Relaxed structures: V2W5

The outermost plane of W on both faces of a (001) film of V2W5 was replaced by Cr, Mo or Ta. The film has 14 atoms in its cell. They relaxed, at the in-plane lattice that an earlier step gave it.

A (001) film of V2W5, about 14 Å thick ({310} on the underlying cubic axes), relaxed in PBEsol:
14
Lattice="5.1354 -0.0001 0 -0.9349 2.9544 0 0 0 25.7628" pbc="T T F"
W 2.466 2.406 6.666
V 4.623 1.463 7.493
W 1.872 0.592 8.437
W 3.279 2.663 9.464
W 0.491 1.781 10.441
V 2.818 0.892 11.424
W 4.191 2.951 12.412
W 1.429 2.077 13.351
V 3.738 1.183 14.339
W 0.929 0.294 15.322
W 2.341 2.366 16.299
W -0.452 1.482 17.326
V 1.932 0.612 18.27
W 3.154 2.623 19.097

A (001) film of V2W5, about 14 Å thick ({310} on the underlying cubic axes), relaxed in r2SCAN:
14
Lattice="5.1354 -0.0001 0 -0.9349 2.9544 0 0 0 25.7628" pbc="T T F"
W 2.469 2.406 6.605
V 4.63 1.465 7.439
W 1.879 0.595 8.394
W 3.281 2.663 9.432
W 0.491 1.78 10.415
V 2.817 0.891 11.409
W 4.194 2.952 12.406
W 1.427 2.077 13.357
V 3.738 1.183 14.354
W 0.929 0.294 15.348
W 2.339 2.365 16.331
W -0.459 1.48 17.369
V 1.926 0.609 18.324
W 3.152 2.623 19.158

A (001) film of V2W5, about 14 Å thick ({310} on the underlying cubic axes), with Cr for the outermost W, spin-polarized, relaxed in PBEsol:
14
Lattice="5.1354 -0.0001 0 -0.9349 2.9544 0 0 0 25.431" pbc="T T F"
Cr 2.475 2.408 6.634
V 4.57 1.446 7.355
W 1.874 0.593 8.259
W 3.274 2.661 9.309
W 0.49 1.78 10.271
V 2.814 0.89 11.256
W 4.193 2.952 12.244
W 1.428 2.077 13.187
V 3.741 1.184 14.175
W 0.93 0.294 15.16
W 2.347 2.368 16.122
W -0.454 1.482 17.172
V 1.985 0.628 18.076
Cr 3.145 2.62 18.797

A (001) film of V2W5, about 14 Å thick ({310} on the underlying cubic axes), with Cr for the outermost W, spin-polarized, relaxed in r2SCAN (doubtful):
14
Lattice="5.1354 -0.0001 0 -0.9349 2.9544 0 0 0 25.431" pbc="T T F"
Cr 2.35 2.369 6.375
V -0.417 1.493 7.306
W 1.897 0.6 8.273
W 3.284 2.664 9.249
W 0.493 1.781 10.257
V 2.82 0.892 11.244
W 4.192 2.952 12.23
W 1.428 2.077 13.201
V 3.735 1.182 14.187
W 0.927 0.293 15.174
W 2.336 2.365 16.182
W 4.659 1.474 17.158
V 1.837 0.581 18.125
Cr 3.27 2.66 19.056

A (001) film of V2W5, about 14 Å thick ({310} on the underlying cubic axes), with Mo for the outermost W, relaxed in PBEsol:
14
Lattice="5.1354 -0.0001 0 -0.9349 2.9544 0 0 0 25.431" pbc="T T F"
Mo 2.488 2.413 6.503
V 4.604 1.457 7.338
W 1.872 0.592 8.267
W 3.273 2.661 9.306
W 0.488 1.78 10.272
V 2.812 0.89 11.259
W 4.191 2.951 12.246
W 1.43 2.078 13.185
V 3.743 1.185 14.172
W 0.932 0.295 15.159
W 2.348 2.368 16.126
W -0.452 1.482 17.164
V 1.952 0.618 18.093
Mo 3.132 2.616 18.929

A (001) film of V2W5, about 14 Å thick ({310} on the underlying cubic axes), with Mo for the outermost W, relaxed in r2SCAN:
14
Lattice="5.1354 -0.0001 0 -0.9349 2.9544 0 0 0 25.431" pbc="T T F"
Mo 2.495 2.415 6.437
V 4.612 1.459 7.286
W 1.88 0.595 8.224
W 3.276 2.662 9.273
W 0.488 1.78 10.247
V 2.812 0.89 11.244
W 4.194 2.952 12.24
W 1.427 2.077 13.191
V 3.743 1.184 14.187
W 0.932 0.295 15.184
W 2.345 2.367 16.158
W -0.46 1.48 17.207
V 1.944 0.615 18.145
Mo 3.126 2.614 18.994

A (001) film of V2W5, about 14 Å thick ({310} on the underlying cubic axes), with Ta for the outermost W, relaxed in PBEsol:
14
Lattice="5.1354 -0.0001 0 -0.9349 2.9544 0 0 0 25.431" pbc="T T F"
Ta 2.433 2.395 6.407
V 4.666 1.477 7.356
W 1.871 0.592 8.282
W 3.277 2.662 9.281
W 0.496 1.782 10.282
V 2.821 0.893 11.26
W 4.189 2.951 12.242
W 1.432 2.078 13.189
V 3.734 1.182 14.171
W 0.925 0.293 15.149
W 2.344 2.367 16.15
W -0.451 1.482 17.149
V 1.89 0.598 18.076
Ta 3.188 2.634 19.024

A (001) film of V2W5, about 14 Å thick ({310} on the underlying cubic axes), with Ta for the outermost W, relaxed in r2SCAN:
14
Lattice="5.1354 -0.0001 0 -0.9349 2.9544 0 0 0 25.431" pbc="T T F"
Ta 2.428 2.393 6.342
V -0.458 1.48 7.295
W 1.878 0.594 8.241
W 3.282 2.664 9.248
W 0.494 1.782 10.257
V 2.822 0.893 11.243
W 4.192 2.952 12.236
W 1.429 2.077 13.195
V 3.733 1.181 14.188
W 0.926 0.293 15.174
W 2.339 2.365 16.183
W -0.458 1.48 17.19
V 1.878 0.594 18.136
Ta 3.193 2.635 19.089
